Relaxed structures: Li3SrNb4O12

In Li3SrNb4O12, one O atom in 24 was replaced by N, P or S. All runs used one cell of 40 atoms, in which the atoms and the lattice relaxed.

Li3SrNb4O12 (Im-3), relaxed in r2SCAN+D3(BJ)-ATM:
{"group": "Im-3", "cell": {"a": 7.628}, "sites": [["Li", "6b", 0, 0, 0.5], ["Nb", "8c", 0.25, 0.25, 0.25], ["O", "24g", 0, 0.2965, 0.1887], ["Sr", "2a", 0, 0, 0]]}

Li3SrNb4O12 (Im-3), relaxed in HSE06:
{"group": "Im-3", "cell": {"a": 7.627}, "sites": [["Li", "6b", 0, 0, 0.5], ["Nb", "8c", 0.25, 0.25, 0.25], ["O", "24g", 0, 0.2946, 0.1915], ["Sr", "2a", 0, 0, 0]]}

N substituting for O in Li3SrNb4O12 (Im-3), 1 in 24, relaxed in r2SCAN:
40
Lattice="7.6484 0.0023 0 0.0023 7.6459 0 0 0 7.6555" pbc="T T T"
Sr 0.006 0 0
O 2.273 1.458 0
N 5.366 1.484 0
Li 3.892 3.712 0
Li 7.605 3.802 0
O 2.261 6.192 0
O 5.416 6.208 0
Li 3.816 7.633 0
O 0.021 2.269 1.457
O 0.011 5.381 1.456
O 2.39 3.825 1.574
O 5.275 3.853 1.576
Nb 1.9 1.918 1.913
Nb 5.703 1.894 1.861
Nb 1.919 5.731 1.917
Nb 5.744 5.743 1.917
O 1.454 0.001 2.254
O 6.221 7.638 2.276
O 3.805 1.566 2.403
O 3.832 6.1 2.369
Li 3.831 0.028 3.828
Li 7.598 0.108 3.828
O 1.551 2.368 3.828
O 6.089 2.383 3.828
Li 7.58 3.738 3.828
Sr 3.856 3.806 3.828
O 1.589 5.278 3.828
O 6.084 5.281 3.828
O 3.805 1.566 5.252
O 3.832 6.1 5.286
O 1.454 0.001 5.402
O 6.221 7.638 5.38
Nb 1.9 1.918 5.742
Nb 1.919 5.731 5.739
Nb 5.744 5.743 5.738
Nb 5.703 1.894 5.794
O 2.39 3.825 6.082
O 5.275 3.853 6.08
O 0.021 2.269 6.199
O 0.011 5.381 6.199

N substituting for O in Li3SrNb4O12 (Im-3), 1 in 24, relaxed in PBEsol:
40
Lattice="7.6227 0.0017 0 0.0017 7.622 0 0 0 7.632" pbc="T T T"
Sr 0.001 0.005 0
O 2.27 1.453 0
N 5.341 1.476 0
Li 3.885 3.655 0
Li 7.568 3.786 0
O 2.25 6.18 0
O 5.398 6.199 0
Li 3.81 7.616 0
O 0.017 2.26 1.448
O 0.008 5.363 1.448
O 2.385 3.813 1.568
O 5.252 3.839 1.57
Nb 1.897 1.914 1.909
Nb 5.689 1.887 1.861
Nb 1.913 5.716 1.91
Nb 5.725 5.722 1.909
O 1.443 0.001 2.249
O 6.202 7.615 2.27
O 3.79 1.561 2.401
O 3.817 6.082 2.366
Li 3.827 0.023 3.816
Li 7.581 0.1 3.816
O 1.542 2.367 3.816
O 6.066 2.387 3.816
Li 7.561 3.74 3.816
Sr 3.843 3.796 3.816
O 1.579 5.258 3.816
O 6.062 5.263 3.816
O 3.79 1.561 5.231
O 3.817 6.082 5.266
O 1.443 0.001 5.383
O 6.202 7.615 5.362
Nb 1.897 1.914 5.723
Nb 1.913 5.716 5.722
Nb 5.725 5.722 5.723
Nb 5.689 1.887 5.771
O 2.385 3.813 6.064
O 5.252 3.839 6.062
O 0.017 2.26 6.184
O 0.008 5.363 6.184

N substituting for O in Li3SrNb4O12 (Im-3), 1 in 24, relaxed in r2SCAN+D3(BJ)-ATM:
40
Lattice="7.6284 0.0022 0 0.0022 7.6265 0 0 0 7.6351" pbc="T T T"
Sr 0.006 0.001 0
O 2.271 1.446 0
N 5.345 1.471 0
Li 3.879 3.702 0
Li 7.586 3.794 0
O 2.26 6.183 0
O 5.396 6.198 0
Li 3.806 7.613 0
O 0.02 2.268 1.447
O 0.01 5.361 1.445
O 2.391 3.815 1.562
O 5.254 3.842 1.567
Nb 1.896 1.916 1.908
Nb 5.688 1.889 1.857
Nb 1.915 5.719 1.913
Nb 5.731 5.727 1.912
O 1.443 0 2.255
O 6.21 7.618 2.275
O 3.794 1.557 2.403
O 3.821 6.09 2.371
Li 3.825 0.026 3.818
Li 7.582 0.11 3.818
O 1.542 2.369 3.818
O 6.078 2.382 3.818
Li 7.564 3.735 3.818
Sr 3.846 3.797 3.818
O 1.577 5.255 3.818
O 6.074 5.261 3.818
O 3.794 1.557 5.232
O 3.821 6.09 5.264
O 1.443 0 5.38
O 6.21 7.618 5.36
Nb 1.896 1.916 5.727
Nb 1.915 5.719 5.722
Nb 5.731 5.727 5.723
Nb 5.688 1.889 5.778
O 2.391 3.815 6.073
O 5.254 3.842 6.068
O 0.02 2.268 6.188
O 0.01 5.361 6.19

N substituting for O in Li3SrNb4O12 (Im-3), 1 in 24, relaxed in HSE06:
40
Lattice="7.6304 0.0038 0 0.0038 7.6255 0 0 0 7.6357" pbc="T T T"
Sr 0.005 0 0
O 2.263 1.477 0
N 5.368 1.505 0
Li 3.906 3.673 0
Li 7.565 3.783 0
O 2.245 6.166 0
O 5.419 6.183 0
Li 3.809 7.62 0
O 0.024 2.258 1.468
O 0.013 5.375 1.47
O 2.377 3.817 1.583
O 5.28 3.846 1.58
Nb 1.885 1.925 1.905
Nb 5.68 1.873 1.865
Nb 1.92 5.723 1.911
Nb 5.733 5.717 1.909
O 1.467 0.005 2.237
O 3.827 6.08 2.346
O 6.199 7.622 2.261
O 3.799 1.569 2.385
Li 3.803 0.029 3.818
Li 7.577 0.086 3.818
O 1.558 2.351 3.818
O 6.069 2.374 3.818
Li 7.548 3.712 3.818
Sr 3.845 3.801 3.818
O 1.603 5.29 3.818
O 6.058 5.286 3.818
O 3.799 1.569 5.251
O 3.827 6.08 5.29
O 1.467 0.005 5.399
O 6.199 7.622 5.374
Nb 1.885 1.925 5.731
Nb 1.92 5.723 5.724
Nb 5.733 5.717 5.727
Nb 5.68 1.873 5.771
O 2.377 3.817 6.053
O 5.28 3.846 6.055
O 0.024 2.258 6.168
O 0.013 5.375 6.166

P substituting for O in Li3SrNb4O12 (Im-3), 1 in 24, relaxed in r2SCAN:
40
Lattice="7.8098 -0.0093 0 -0.0095 7.724 0 0 0 7.7797" pbc="T T T"
Sr 0.065 0.035 0
P 4.943 1.152 0
O 2.083 1.669 0
Li 4.119 3.677 0
Li 0.27 3.876 0
O 5.716 6.083 0
O 2.175 6.174 0
Li 3.94 6.774 0
O 7.73 2.318 1.489
O 0.019 5.421 1.595
O 2.334 3.887 1.679
O 5.341 3.877 1.665
Nb 5.933 2.087 1.933
Nb 2.008 1.947 1.986
Nb 1.982 5.839 1.965
Nb 5.965 5.863 1.989
O 1.45 0.022 2.232
O 3.913 6.155 2.253
O 6.328 7.67 2.367
O 3.753 1.654 2.523
Li 0.055 0.205 3.89
Li 4.131 0.192 3.89
O 6.022 2.231 3.89
O 1.427 2.376 3.89
Sr 3.905 3.926 3.89
Li 0.172 4.031 3.89
O 6.156 5.275 3.89
O 1.706 5.429 3.89
O 3.753 1.654 5.257
O 6.328 7.67 5.413
O 1.45 0.022 5.547
O 3.913 6.155 5.527
Nb 2.008 1.947 5.794
Nb 5.933 2.087 5.847
Nb 1.982 5.839 5.815
Nb 5.965 5.863 5.791
O 2.334 3.887 6.1
O 5.341 3.877 6.115
O 0.019 5.421 6.185
O 7.73 2.318 6.291

P substituting for O in Li3SrNb4O12 (Im-3), 1 in 24, relaxed in PBEsol:
40
Lattice="7.7582 -0.0096 0 -0.0098 7.6896 0 0 0 7.7542" pbc="T T T"
Sr 0.064 0.043 0
P 4.905 1.13 0
O 2.12 1.647 0
Li 4.054 3.631 0
Li 0.226 3.865 0
O 2.141 6.139 0
O 5.682 6.095 0
Li 3.891 6.741 0
O 7.701 2.307 1.475
O 5.311 3.872 1.645
O 0.014 5.389 1.59
O 2.341 3.867 1.67
Nb 5.894 2.072 1.923
Nb 1.997 1.934 1.978
Nb 1.95 5.8 1.958
Nb 5.904 5.842 1.982
O 1.443 0.022 2.228
O 3.887 6.135 2.247
O 6.291 7.656 2.353
O 3.758 1.647 2.509
Li 0.045 0.227 3.877
Li 4.104 0.173 3.877
O 6.017 2.251 3.877
O 1.435 2.365 3.877
Sr 3.88 3.901 3.877
Li 0.128 3.98 3.877
O 6.103 5.264 3.877
O 1.687 5.39 3.877
O 3.758 1.647 5.246
O 6.291 7.656 5.401
O 1.443 0.022 5.526
O 3.887 6.135 5.507
Nb 1.997 1.934 5.776
Nb 5.894 2.072 5.831
Nb 1.95 5.8 5.797
Nb 5.904 5.842 5.772
O 2.341 3.867 6.084
O 5.311 3.872 6.109
O 0.014 5.389 6.164
O 7.701 2.307 6.279

P substituting for O in Li3SrNb4O12 (Im-3), 1 in 24, relaxed in r2SCAN+D3(BJ)-ATM:
40
Lattice="7.7807 -0.0081 0 -0.0083 7.6951 0 0 0 7.756" pbc="T T T"
Sr 0.064 0.034 0
P 4.92 1.144 0
O 2.088 1.649 0
Li 4.063 3.663 0
Li 0.26 3.867 0
O 5.693 6.073 0
O 2.172 6.16 0
Li 3.923 6.752 0
O 7.708 2.32 1.477
O 0.021 5.393 1.579
O 2.345 3.873 1.659
O 5.315 3.87 1.652
Nb 5.912 2.08 1.924
Nb 2.003 1.937 1.981
Nb 1.974 5.814 1.959
Nb 5.942 5.841 1.983
O 1.438 0.023 2.236
O 3.9 6.144 2.26
O 6.313 7.649 2.363
O 3.748 1.642 2.521
Li 0.044 0.209 3.878
Li 4.112 0.168 3.878
O 6.019 2.243 3.878
O 1.425 2.379 3.878
Sr 3.893 3.909 3.878
Li 0.147 3.997 3.878
O 6.145 5.251 3.878
O 1.692 5.393 3.878
O 3.748 1.642 5.235
O 6.313 7.649 5.393
O 1.438 0.023 5.52
O 3.9 6.144 5.496
Nb 2.003 1.937 5.775
Nb 5.912 2.08 5.832
Nb 1.974 5.814 5.797
Nb 5.942 5.841 5.773
O 2.345 3.873 6.097
O 5.315 3.87 6.104
O 0.021 5.393 6.177
O 7.708 2.32 6.279

P substituting for O in Li3SrNb4O12 (Im-3), 1 in 24, relaxed in HSE06:
40
Lattice="7.8283 -0.0036 0 -0.0038 7.7219 0 0 0 7.7697" pbc="T T T"
Sr 0.056 0.029 0
P 4.949 1.151 0
O 2.047 1.708 0
Li 4.273 3.669 0
Li 0.401 3.817 0
O 5.752 6.063 0
O 2.156 6.16 0
Li 3.956 6.74 0
O 7.722 2.292 1.503
O 0.008 5.45 1.638
O 2.25 3.886 1.707
O 5.369 3.867 1.675
Nb 5.945 2.084 1.932
Nb 2.003 1.95 1.982
Nb 2.002 5.855 1.959
Nb 5.99 5.856 1.984
O 1.448 0.028 2.207
O 3.907 6.105 2.182
O 6.278 7.66 2.365
O 3.737 1.68 2.496
Li 0.131 0.22 3.885
Li 4.377 0.383 3.885
O 5.955 2.159 3.885
O 1.411 2.34 3.885
Sr 3.906 3.939 3.885
Li 0.275 4.087 3.885
O 6.129 5.285 3.885
O 1.749 5.474 3.885
O 3.737 1.68 5.274
O 6.278 7.66 5.404
O 1.448 0.028 5.563
O 3.907 6.105 5.588
Nb 2.003 1.95 5.787
Nb 5.945 2.084 5.838
Nb 2.002 5.855 5.81
Nb 5.99 5.856 5.786
O 2.25 3.886 6.063
O 5.369 3.867 6.095
O 0.008 5.45 6.132
O 7.722 2.292 6.267

S substituting for O in Li3SrNb4O12 (Im-3), 1 in 24, relaxed in r2SCAN:
40
Lattice="7.7437 -0.0097 0 -0.0097 7.6736 0 0 0 7.8225" pbc="T T T"
Sr 0.045 -0.001 0
S 4.949 1.285 0
O 2.09 1.622 0
Li 4.041 3.704 0
Li 0.128 3.849 0
O 2.176 6.134 0
O 5.583 6.088 0
Li 3.866 6.928 0
O 7.68 2.306 1.492
O 0.004 5.399 1.568
O 2.375 3.852 1.681
O 5.341 3.851 1.694
Nb 2.016 1.912 1.996
Nb 5.926 1.983 2.037
Nb 1.927 5.761 1.963
Nb 5.835 5.775 1.978
O 1.46 0.02 2.257
O 6.291 0.015 2.346
O 3.872 6.146 2.314
O 3.787 1.62 2.546
Li 3.926 0.037 3.911
O 1.478 2.372 3.911
O 6.12 2.409 3.911
Sr 3.86 3.9 3.911
Li 0.107 3.962 3.911
O 6.112 5.344 3.911
O 1.638 5.383 3.911
Li 0.067 7.652 3.911
O 3.787 1.62 5.277
O 6.291 0.015 5.477
O 3.872 6.146 5.509
O 1.46 0.02 5.565
Nb 2.016 1.912 5.826
Nb 5.926 1.983 5.786
Nb 5.835 5.775 5.844
Nb 1.927 5.761 5.86
O 2.375 3.852 6.141
O 5.341 3.851 6.129
O 7.68 2.306 6.331
O 0.004 5.399 6.254

S substituting for O in Li3SrNb4O12 (Im-3), 1 in 24, relaxed in PBEsol:
40
Lattice="7.7004 -0.0069 0 -0.0069 7.6523 0 0 0 7.7942" pbc="T T T"
Sr 0.045 0.009 0
S 4.928 1.269 0
O 2.112 1.613 0
Li 3.976 3.669 0
Li 0.098 3.839 0
O 2.156 6.114 0
O 5.556 6.092 0
Li 3.831 6.917 0
O 7.653 2.295 1.484
O 0.004 5.381 1.56
O 2.377 3.842 1.673
O 5.318 3.843 1.678
Nb 1.998 1.914 1.987
Nb 5.881 1.978 2.031
Nb 1.913 5.745 1.956
Nb 5.799 5.764 1.97
O 1.458 0.02 2.25
O 6.262 0.019 2.339
O 3.852 6.132 2.308
O 3.787 1.623 2.535
Li 3.902 0.038 3.897
O 1.48 2.367 3.897
O 6.105 2.422 3.897
Li 0.087 3.943 3.897
Sr 3.839 3.888 3.897
O 6.073 5.33 3.897
O 1.628 5.362 3.897
Li 0.067 7.638 3.897
O 3.787 1.623 5.259
O 1.458 0.02 5.544
O 6.262 0.019 5.455
O 3.852 6.132 5.486
Nb 1.998 1.914 5.807
Nb 5.881 1.978 5.763
Nb 1.913 5.745 5.838
Nb 5.799 5.764 5.824
O 2.377 3.842 6.121
O 5.318 3.843 6.117
O 0.004 5.381 6.234
O 7.653 2.295 6.31

S substituting for O in Li3SrNb4O12 (Im-3), 1 in 24, relaxed in r2SCAN+D3(BJ)-ATM:
40
Lattice="7.7165 -0.0085 0 -0.0085 7.6536 0 0 0 7.8011" pbc="T T T"
Sr 0.044 0.001 0
S 4.933 1.281 0
O 2.093 1.604 0
Li 3.993 3.695 0
Li 0.118 3.842 0
O 2.174 6.124 0
O 5.558 6.081 0
Li 3.849 6.921 0
O 7.659 2.306 1.482
O 0.005 5.377 1.553
O 2.382 3.841 1.664
O 5.318 3.843 1.683
Nb 2.008 1.906 1.991
Nb 5.903 1.981 2.032
Nb 1.919 5.744 1.958
Nb 5.814 5.761 1.973
O 1.451 0.019 2.26
O 6.278 0.017 2.346
O 3.86 6.138 2.319
O 3.782 1.613 2.544
Li 3.91 0.031 3.901
O 1.474 2.374 3.901
O 6.117 2.42 3.901
Li 0.092 3.943 3.901
Sr 3.847 3.89 3.901
O 6.101 5.325 3.901
O 1.625 5.356 3.901
Li 0.06 7.63 3.901
O 3.782 1.613 5.257
O 1.451 0.019 5.542
O 6.278 0.017 5.455
O 3.86 6.138 5.482
Nb 2.008 1.906 5.81
Nb 5.903 1.981 5.769
Nb 1.919 5.744 5.843
Nb 5.814 5.761 5.828
O 2.382 3.841 6.137
O 5.318 3.843 6.118
O 0.005 5.377 6.248
O 7.659 2.306 6.319

S substituting for O in Li3SrNb4O12 (Im-3), 1 in 24, relaxed in HSE06:
40
Lattice="7.748 -0.011 0 -0.0111 7.6509 0 0 0 7.811" pbc="T T T"
S 4.943 1.282 0
O 2.062 1.647 0
Li 4.186 3.692 0
Li 0.21 3.82 0
O 5.603 6.046 0
O 2.162 6.101 0
Li 3.88 6.871 0
Sr 0.029 7.645 0
O 7.663 2.298 1.498
O -0.004 5.39 1.597
O 2.32 3.842 1.71
O 5.334 3.833 1.707
Nb 2.019 1.907 1.992
Nb 5.934 1.978 2.03
Nb 1.938 5.758 1.96
Nb 5.851 5.753 1.975
O 1.444 0.025 2.233
O 6.262 0.009 2.327
O 3.865 6.117 2.277
O 3.764 1.614 2.527
Li 3.962 0.054 3.905
O 1.469 2.338 3.905
O 6.073 2.349 3.905
Sr 3.858 3.895 3.905
Li 0.187 3.982 3.905
O 6.086 5.345 3.905
O 1.664 5.406 3.905
Li 0.1 7.648 3.905
O 3.764 1.614 5.284
O 6.262 0.009 5.484
O 3.865 6.117 5.534
O 1.444 0.025 5.578
Nb 2.019 1.907 5.819
Nb 5.934 1.978 5.781
Nb 5.851 5.753 5.836
Nb 1.938 5.758 5.851
O 2.32 3.842 6.101
O 5.334 3.833 6.104
O -0.004 5.39 6.214
O 7.663 2.298 6.313
